Crystal record: Al4TeS5 (Imm2)

This crystal was modelled from Al2S3 (I41md) by replacing 16.7% of the S by Te in an ordered pattern.

Method
We optimised the atoms and lattice with plane-wave HSE06 in VASP, keeping the symmetry. We then ran G0W0@r2SCAN (VASP) on the result. For comparison we relaxed it with r2SCAN (VASP).

Computing times, on virtual CPUs of a shared Intel Xeon server
Method | k-points | One run
HSE06 (VASP) | 3×3×3 | 4.2 min on 4 CPUs
r2SCAN (VASP) | 5×5×5 | 5.2 min on 1 CPU
r2SCAN+D4 (VASP) | 5×5×5 | 3.7 min on 1 CPU
OFR2 (VASP) | 5×5×5 | 8 min on 1 CPU
PBE0 (VASP) | 3×3×3 | 2.8 min on 4 CPUs
G0W0@r2SCAN (VASP) | 3×3×3 | 8.5 min on 16 CPUs
evGW0@r2SCAN (VASP) | 2×2×2 | 7.3 min on 16 CPUs
One run is the wall time to compute the 10-atom cell from scratch, at fixed geometry with those k-points, plus any analysis of its bands, orbitals and charges, which differs between methods. Semilocal runs correct the energies, forces and stresses of HSE06 (VASP) for a coarse k-mesh, and a single run's time leaves them out.

The G0W0@r2SCAN k-mesh misses a band edge, which was reached by a step of 0.10 eV along the r2SCAN bands. Spin-orbit coupling is left out of the properties listed below, though the crystal holds Te. The formation energy's elemental references include the S8 molecule.

Structure
data_Al4TeS5
_symmetry_space_group_name_H-M 'Imm2'
_symmetry_Int_Tables_number 44
_cell_length_a 6.773
_cell_length_b 7.071
_cell_length_c 10.403
_cell_angle_alpha 90
_cell_angle_beta 90
_cell_angle_gamma 90
loop_
_atom_site_label
_atom_site_fract_x
_atom_site_fract_y
_atom_site_fract_z
Al1 0.2286 0 0.0025
Al2 0 0.2815 0.7521
Te1 0 0 0.5988
S1 0 0.5 0.3859
S2 0.2523 0 0.2211
S3 0 0.2378 0.9686

Properties
Method | Band gap (eV) | Formation energy (eV/atom) | Volume per atom (Å³) | Harmonic-mean electron mass (m_e)
HSE06 | 3.52 | −1.084 | 24.91 | n/a
G0W0@r2SCAN | 4.28 | n/a | n/a | n/a
r2SCAN | 3.05 | −1.138 | 24.83 | 0.433

In HSE06 the gap is indirect. The self-consistent evGW0@r2SCAN in the program VASP gives a band gap of 4.47 eV.

Stability
At 0 K, the machine-learned potential PET-OMat-S finds no imaginary vibration in a supercell of 80 atoms. Its HSE06 energy of mixing from Al2S3 and Al2Te3 in the I41md structure is −11 meV/atom.